Relaxed structures: In2SeS

A second layer was laid on a sheet of In2SeS, in different stackings. The atoms and the in-plane lattice relaxed, and the threefold axis kept the layers from sliding.

A sheet of In2SeS, relaxed in PBEsol+D3(BJ) (GPAW):
4
Lattice="-1.933 3.348 0 -1.933 -3.348 0 0 0 18.262" pbc="T T F"
S -1.933 1.116 6.496
In -1.933 -1.116 7.663
In -1.933 -1.116 10.412
Se -1.933 1.116 11.758

A sheet of In2SeS, relaxed in BLYP+D3(BJ) (SIESTA):
4
Lattice="-2.0056 3.4738 0 -2.0056 -3.4738 0 0 0 18.262" pbc="T T F"
S -2.006 1.158 6.461
In -2.006 -1.158 7.638
In -2.006 -1.158 10.44
Se -2.006 1.158 11.791

A sheet of In2SeS, two layers, parallel, S over Se, relaxed in PBE+D3(BJ) (Quantum ESPRESSO):
8
Lattice="-1.9693 3.4109 0 -1.9693 -3.4109 0 0 0 27.2486" pbc="T T F"
S 0 0 6.509
In -1.969 1.137 7.663
In -1.969 1.137 10.457
Se 0 0 11.8
S 0 0 15.451
In -1.969 1.137 16.603
In -1.969 1.137 19.396
Se 0 0 20.739

A sheet of In2SeS, two layers, parallel, S over Se, relaxed in PBEsol+D3(BJ) (GPAW):
8
Lattice="-1.9306 3.3439 0 -1.9306 -3.3439 0 0 0 27.2486" pbc="T T F"
S 0 0 6.616
In -1.931 1.115 7.785
In -1.931 1.115 10.533
Se 0 0 11.881
S 0 0 15.366
In -1.931 1.115 16.532
In -1.931 1.115 19.279
Se 0 0 20.627

A sheet of In2SeS, two layers, parallel, S over Se, relaxed in BLYP+D3(BJ) (SIESTA):
8
Lattice="-2.0026 3.4686 0 -2.0026 -3.4686 0 0 0 27.2486" pbc="T T F"
S 0 0 6.565
In -2.003 1.156 7.744
In -2.003 1.156 10.546
Se 0 0 11.897
S 0 0 15.351
In -2.003 1.156 16.521
In -2.003 1.156 19.321
Se 0 0 20.675

A sheet of In2SeS, two layers, parallel, S over a hollow, relaxed in PBE+D3(BJ) (Quantum ESPRESSO):
8
Lattice="-1.9739 3.419 0 -1.9739 -3.419 0 0 0 26.5486" pbc="T T F"
S 0 0 6.536
In -1.974 1.14 7.685
In -1.974 1.14 10.479
Se 0 0 11.808
S -1.974 -1.14 14.739
In 0 0 15.882
In 0 0 18.676
Se -1.974 -1.14 20.013

A sheet of In2SeS, two layers, parallel, S over a hollow, relaxed in PBEsol+D3(BJ) (GPAW):
8
Lattice="-1.9356 3.3525 0 -1.9356 -3.3525 0 0 0 26.5486" pbc="T T F"
S 0 0 6.656
In -1.936 1.118 7.818
In -1.936 1.118 10.566
Se 0 0 11.901
S -1.936 -1.118 14.643
In 0 0 15.8
In 0 0 18.546
Se -1.936 -1.118 19.888

A sheet of In2SeS, two layers, parallel, S over a hollow, relaxed in BLYP+D3(BJ) (SIESTA):
8
Lattice="-2.0093 3.4802 0 -2.0093 -3.4802 0 0 0 26.5486" pbc="T T F"
S 0 0 6.609
In -2.009 1.16 7.78
In -2.009 1.16 10.58
Se 0 0 11.907
S -2.009 -1.16 14.632
In 0 0 15.789
In 0 0 18.588
Se -2.009 -1.16 19.934

A sheet of In2SeS, two layers, turned 180°, S over In, relaxed in PBE+D3(BJ) (Quantum ESPRESSO):
8
Lattice="-1.9733 3.4178 0 -1.9733 -3.4178 0 0 0 26.5486" pbc="T T F"
S 0 0 6.512
In -1.973 1.139 7.662
In -1.973 1.139 10.455
Se 0 0 11.786
S -1.973 1.139 14.762
In 0 0 15.906
In 0 0 18.699
Se -1.973 1.139 20.037

A sheet of In2SeS, two layers, turned 180°, S over In, relaxed in PBEsol+D3(BJ) (GPAW):
8
Lattice="-1.934 3.3498 0 -1.934 -3.3498 0 0 0 26.5486" pbc="T T F"
S 0 0 6.62
In -1.934 1.117 7.785
In -1.934 1.117 10.533
Se 0 0 11.871
S -1.934 1.117 14.674
In 0 0 15.833
In 0 0 18.58
Se -1.934 1.117 19.923

A sheet of In2SeS, two layers, turned 180°, S over In, relaxed in r2SCAN+D3(BJ) (GPAW):
8
Lattice="-1.9691 3.4105 0 -1.9691 -3.4105 0 0 0 26.5486" pbc="T T F"
S 0 0 6.492
In -1.969 1.137 7.624
In -1.969 1.137 10.408
Se 0 0 11.716
S -1.969 1.137 14.83
In 0 0 15.957
In 0 0 18.74
Se -1.969 1.137 20.052

A sheet of In2SeS, two layers, turned 180°, S over In, relaxed in BLYP+D3(BJ) (SIESTA):
8
Lattice="-2.0074 3.4769 0 -2.0074 -3.4769 0 0 0 26.5486" pbc="T T F"
S 0 0 6.568
In -2.007 1.159 7.742
In -2.007 1.159 10.542
Se 0 0 11.875
S -2.007 1.159 14.668
In 0 0 15.826
In 0 0 18.625
Se -2.007 1.159 19.973

A sheet of In2SeS, two layers, turned 180°, S over Se, relaxed in PBE+D3(BJ) (Quantum ESPRESSO):
8
Lattice="-1.9701 3.4122 0 -1.9701 -3.4122 0 0 0 27.2486" pbc="T T F"
S 0 0 6.514
In -1.97 1.137 7.667
In -1.97 1.137 10.461
Se 0 0 11.803
S 0 0 15.448
In -1.97 -1.137 16.599
In -1.97 -1.137 19.393
Se 0 0 20.734

A sheet of In2SeS, two layers, turned 180°, S over Se, relaxed in PBEsol+D3(BJ) (GPAW):
8
Lattice="-1.9305 3.3437 0 -1.9305 -3.3437 0 0 0 27.2486" pbc="T T F"
S 0 0 6.619
In -1.93 1.115 7.788
In -1.93 1.115 10.536
Se 0 0 11.884
S 0 0 15.363
In -1.93 -1.115 16.529
In -1.93 -1.115 19.276
Se 0 0 20.624

A sheet of In2SeS, two layers, turned 180°, S over Se, relaxed in BLYP+D3(BJ) (SIESTA):
8
Lattice="-2.0028 3.4689 0 -2.0028 -3.4689 0 0 0 27.2486" pbc="T T F"
S 0 0 6.565
In -2.003 1.156 7.744
In -2.003 1.156 10.546
Se 0 0 11.897
S 0 0 15.351
In -2.003 -1.156 16.521
In -2.003 -1.156 19.321
Se 0 0 20.674
